Crystal record: HfRu2As2 (I4/mmm)

HfRu2As2 was derived from ScRu2P2 (I4/mmm) by replacing Sc by Hf, then replacing P by As.

Method
r2SCAN: meta-GGA DFT (our DFT code), gave the structure
HSE06: hybrid DFT (our DFT code), relaxed for itself
RPA@r2SCAN: random-phase approximation (VASP), at the r2SCAN geometry

Computing times, on virtual CPUs of a shared Intel Xeon server
Method | k-points | One run
r2SCAN (our DFT code) | 10×10×10 | 2.3 min on 1 CPU
LAK (VASP) | 10×10×10 | not given
MS-PBEl (VASP) | 10×10×10 | not given
HSE06 (our DFT code) | 8×8×8 | 2.7 min on 6 CPUs
RPA@r2SCAN (VASP) | n/a | not given
One run is the wall time to compute the 5-atom cell from scratch, at fixed geometry with those k-points, plus any analysis of its bands, orbitals and charges, which differs between methods. The RPA's time for a cell covers about twenty starts of its program, on the primitive cell and several k-meshes, which count as one run.

A machine-learned potential finds that this structure, once disturbed, distorts and gains at least 85 meV per atom. The RPA's numerical error is about 5 meV per atom in a crystal with a clear gap and 15 in one without, or at times three times that, so it doesn't resolve smaller differences. HSE06 tends to make a metal's bands too wide and its moments too large, so a GGA is often nearer to measurement. The density of states is a broadened average over interpolated bands, and can be 20% or more from the value at the Fermi level itself.

Properties
Property | r2SCAN | HSE06 | RPA@r2SCAN
Formation energy (eV/atom) | −0.369 | −0.537 | −0.325
Volume per atom (Å³) | 16.31 | 16.10 | n/a
Density of states at E_F (states/eV per atom) | 0.38 | 0.30 | n/a
Highest phonon at Γ (cm⁻¹) | 345 | 357 | n/a

It has no band gap in r2SCAN, and the states at the Fermi level are mainly Ru d and Hf d. It has none in HSE06 either.

Stability
At 0 K, r2SCAN finds no imaginary vibration at the zone centre, though the machine-learned potential PET-MAD-S 1.6 finds it unstable, with imaginary vibration in a supercell of 40 atoms (down to 54i cm⁻¹).

Structure
{"space_group": "I4/mmm (No. 139)", "abc_angstrom": [4.094, 4.094, 9.73], "angles": [90, 90, 90], "sites": [["As", "4e", 0, 0, 0.3781], ["Hf", "2a", 0, 0, 0], ["Ru", "4d", 0, 0.5, 0.25]]}